Computed properties of YScTi2V2Ir4 (C222)

YScTi2V2Ir4 was derived from YTiNbIr2 (I-4m2) by replacing Nb by V, then replacing 50% of the Y by Sc in an ordered pattern.

Method
r2SCAN: meta-GGA DFT, gave the structure
HSE06: hybrid DFT, relaxed for itself
PBEsol: plane-wave DFT, relaxed for itself

Computing times, on virtual CPUs of a shared AMD EPYC server
Method | k-points | One run
r2SCAN | 6×5×6 | 1.9 min on 1 CPU
PBEsol | 6×5×6 | 64 s on 1 CPU
r2SCAN+SOC | 6×5×6 | 2.1 min on 2 CPUs
HSE12s | 6×5×6 | 96 s on 6 CPUs
HSE06 | 6×5×6 | 1.7 min on 6 CPUs
One run is the wall time to compute the 10-atom cell from scratch, at fixed geometry with those k-points, plus any analysis of its bands, orbitals and charges, which differs between methods.

HSE06 tends to make a metal's bands too wide and its moments too large, so a GGA is often nearer to measurement. The density of states is a broadened average over interpolated bands, and can be 20% or more from the value at the Fermi level itself.

Properties
Property | Method and value
Formation energy (eV/atom) | r2SCAN gives −0.739, HSE06 gives −0.782, PBEsol gives −0.603
Volume per atom (Å³) | r2SCAN gives 18.15, HSE06 gives 17.97, PBEsol gives 17.80
Bulk modulus (GPa) | r2SCAN gives 173, HSE06 gives 180, PBEsol gives 175
Density of states within 0.4 eV of E_F (states/eV per atom) | r2SCAN gives 0.73, HSE06 gives 0.53, PBEsol gives 0.79
Shear modulus (GPa) | r2SCAN gives 48, HSE06 gives 51, PBEsol gives 47

It has no band gap in r2SCAN. It has none in HSE12s or HSE06 either.

Stability
At 0 K, PBEsol finds no imaginary vibration at the zone centre. Its r2SCAN energy of mixing from YTiVIr2 and ScTiVIr2 in the I-4m2 structure is +3 meV/atom.

Structure
The crystal is orthorhombic (C222). Its primitive cell in POSCAR format:
YScTi2V2Ir4
1.0
4.1858 4.1858 0
-4.1935 4.1935 0
-2.0929 -2.0929 5.1695
Ti Sc Y V Ir
2 1 1 2 4
Direct
0 0.2478 0.5
0.5 0.7522 0.5
0 0 0
0.5 0.5 0
0.5 0.2482 0.5
0 0.7518 0.5
0.8771 0.5 0.7542
0.3775 0 0.755
0.6225 0 0.245
0.1229 0.5 0.2458